Relaxed structures: Ta4Mo5

Films of Ta4Mo5 with (110) faces were cut to different thicknesses. Each has the bulk's composition, and bare surfaces. The in-plane lattice was held at the bulk's, and all atoms relaxed.

Ta4Mo5 (I4/mmm), relaxed in PBEsol:
{"group": "I4/mmm", "cell": {"a": 9.588, "c": 3.182}, "sites": [["Mo", "2a", 0, 0, 0], ["Mo", "8h", 0.1661, 0.1661, 0.5], ["Ta", "8i", 0, 0.3266, 0]]}

Ta4Mo5 (I4/mmm), relaxed in r2SCAN+SOC:
{"group": "I4/mmm", "cell": {"a": 9.65, "c": 3.202}, "sites": [["Mo", "2a", 0, 0, 0], ["Mo", "8h", 0.1663, 0.1663, 0.5], ["Ta", "8i", 0, 0.3262, 0]]}

The (110) surface of Ta4Mo5 (I4/mmm), 6.8 Å film, relaxed in r2SCAN:
9
Lattice="7.0092 -0.0005 0 -0.7317 3.1185 0 0 0 17.5055" pbc="T T F"
Mo 0 0 6.583
Ta 4.494 1.054 6.553
Ta 1.784 2.064 6.553
Mo 2.215 0.52 8.753
Mo -0.366 1.559 8.753
Mo 4.062 2.598 8.753
Mo 0 0 10.922
Ta 4.494 1.054 10.952
Ta 1.784 2.064 10.952

The (110) surface of Ta4Mo5 (I4/mmm), 6.8 Å film, relaxed in PBEsol:
9
Lattice="6.9635 -0.0001 0 -0.7268 3.0975 0 0 0 17.5055" pbc="T T F"
Mo 0 0 6.615
Ta 4.459 1.046 6.564
Ta 1.777 2.051 6.564
Mo 2.205 0.517 8.753
Mo -0.363 1.549 8.753
Mo 4.032 2.58 8.753
Mo 0 0 10.891
Ta 4.459 1.046 10.941
Ta 1.777 2.051 10.941

The (110) surface of Ta4Mo5 (I4/mmm), 6.8 Å film, relaxed in r2SCAN+SOC:
9
Lattice="7.0091 0 0 -0.7315 3.1175 0 0 0 17.5055" pbc="T T F"
Mo 0 0 6.582
Ta 4.494 1.055 6.554
Ta 1.783 2.063 6.554
Mo 2.216 0.52 8.753
Mo -0.366 1.559 8.753
Mo 4.061 2.597 8.753
Mo 0 0 10.923
Ta 4.494 1.055 10.952
Ta 1.783 2.063 10.952

The (110) surface of Ta4Mo5 (I4/mmm), 13.6 Å film, relaxed in r2SCAN:
18
Lattice="7.0092 -0.0005 0 -0.7317 3.1185 0 0 0 24.2852" pbc="T T F"
Ta 4.496 1.055 6.542
Ta 1.782 2.063 6.542
Mo 0 0 6.594
Mo 2.217 0.52 8.723
Mo -0.366 1.559 8.734
Mo 4.06 2.598 8.723
Mo 0 0 11.008
Ta 4.477 1.05 10.964
Ta 1.801 2.068 10.964
Ta 2.167 0.508 13.321
Mo -0.366 1.559 13.277
Ta 4.111 2.61 13.321
Mo 0 0 15.551
Mo 4.426 1.039 15.562
Mo 1.851 2.08 15.562
Ta 2.148 0.504 17.743
Mo -0.366 1.559 17.691
Ta 4.13 2.614 17.743

The (110) surface of Ta4Mo5 (I4/mmm), 13.6 Å film, relaxed in PBEsol:
18
Lattice="6.9635 -0.0001 0 -0.7268 3.0975 0 0 0 24.2852" pbc="T T F"
Mo 0 0 6.638
Ta 4.463 1.047 6.575
Ta 1.774 2.05 6.575
Mo 2.203 0.517 8.747
Mo 4.034 2.581 8.747
Mo -0.363 1.549 8.758
Mo 0 0 11.015
Ta 4.444 1.043 10.973
Ta 1.792 2.055 10.973
Ta 2.156 0.506 13.312
Mo -0.363 1.549 13.271
Ta 4.081 2.592 13.312
Mo 0 0 15.527
Mo 4.397 1.032 15.538
Mo 1.839 2.066 15.538
Mo -0.363 1.549 17.647
Ta 2.137 0.501 17.71
Ta 4.1 2.596 17.71

The (110) surface of Ta4Mo5 (I4/mmm), 13.6 Å film, relaxed in r2SCAN+SOC:
18
Lattice="7.0091 0 0 -0.7315 3.1175 0 0 0 24.2852" pbc="T T F"
Ta 4.496 1.055 6.54
Ta 1.782 2.063 6.54
Mo 0 0 6.593
Mo 2.218 0.52 8.722
Mo -0.366 1.559 8.734
Mo 4.059 2.597 8.722
Mo 0 0 11.009
Ta 4.477 1.05 10.964
Ta 1.801 2.067 10.964
Ta 2.167 0.508 13.322
Mo -0.366 1.559 13.276
Ta 4.111 2.609 13.322
Mo 0 0 15.551
Mo 4.425 1.038 15.563
Mo 1.853 2.079 15.563
Ta 2.148 0.504 17.745
Mo -0.366 1.559 17.692
Ta 4.13 2.614 17.745

The (110) surface of Ta4Mo5 (I4/mmm), 20.3 Å film, relaxed in r2SCAN:
27
Lattice="7.0092 -0.0005 0 -0.7317 3.1185 0 0 0 31.065" pbc="T T F"
Ta 4.495 1.055 6.515
Ta 1.782 2.063 6.515
Mo 0 0 6.565
Mo 2.217 0.52 8.698
Mo -0.366 1.559 8.709
Mo 4.06 2.598 8.698
Ta 4.476 1.05 10.935
Ta 1.802 2.068 10.935
Mo 0 0 10.98
Ta 2.167 0.508 13.301
Mo -0.366 1.559 13.26
Ta 4.11 2.61 13.301
Mo 0 0 15.532
Mo 4.434 1.04 15.532
Mo 1.843 2.078 15.532
Ta 2.167 0.508 17.764
Mo -0.366 1.559 17.805
Ta 4.11 2.61 17.764
Mo 0 0 20.085
Ta 4.476 1.05 20.13
Ta 1.802 2.068 20.13
Mo 2.217 0.52 22.367
Mo -0.366 1.559 22.356
Mo 4.06 2.598 22.367
Mo 0 0 24.5
Ta 4.495 1.055 24.55
Ta 1.782 2.063 24.55

The (110) surface of Ta4Mo5 (I4/mmm), 20.3 Å film, relaxed in PBEsol:
27
Lattice="6.9635 -0.0001 0 -0.7268 3.0975 0 0 0 31.065" pbc="T T F"
Mo 0 0 6.632
Ta 4.463 1.047 6.573
Ta 1.774 2.05 6.573
Mo 2.202 0.517 8.745
Mo 4.034 2.581 8.745
Mo -0.363 1.549 8.756
Mo 0 0 11.01
Ta 4.444 1.043 10.968
Ta 1.793 2.055 10.968
Ta 2.156 0.506 13.314
Mo -0.363 1.549 13.278
Ta 4.08 2.591 13.314
Mo 0 0 15.532
Mo 4.407 1.034 15.532
Mo 1.83 2.063 15.532
Ta 2.156 0.506 17.751
Mo -0.363 1.549 17.787
Ta 4.08 2.591 17.751
Mo 0 0 20.055
Ta 4.444 1.043 20.097
Ta 1.793 2.055 20.097
Mo 2.202 0.517 22.32
Mo -0.363 1.549 22.309
Mo 4.034 2.581 22.32
Mo 0 0 24.433
Ta 4.463 1.047 24.492
Ta 1.774 2.05 24.492

The (110) surface of Ta4Mo5 (I4/mmm), 20.3 Å film, relaxed in r2SCAN+SOC:
27
Lattice="7.0091 0 0 -0.7315 3.1175 0 0 0 31.065" pbc="T T F"
Ta 4.496 1.055 6.514
Ta 1.782 2.063 6.514
Mo 0 0 6.564
Mo 2.218 0.52 8.697
Mo -0.366 1.559 8.71
Mo 4.06 2.597 8.697
Ta 4.476 1.05 10.935
Ta 1.802 2.067 10.935
Mo 0 0 10.981
Ta 2.167 0.509 13.301
Mo -0.366 1.559 13.259
Ta 4.11 2.609 13.301
Mo 0 0 15.532
Mo 4.434 1.04 15.532
Mo 1.844 2.077 15.532
Ta 2.167 0.509 17.764
Mo -0.366 1.559 17.806
Ta 4.11 2.609 17.764
Mo 0 0 20.084
Ta 4.476 1.05 20.13
Ta 1.802 2.067 20.13
Mo 2.218 0.52 22.368
Mo -0.366 1.559 22.355
Mo 4.06 2.597 22.368
Mo 0 0 24.501
Ta 4.496 1.055 24.551
Ta 1.782 2.063 24.551
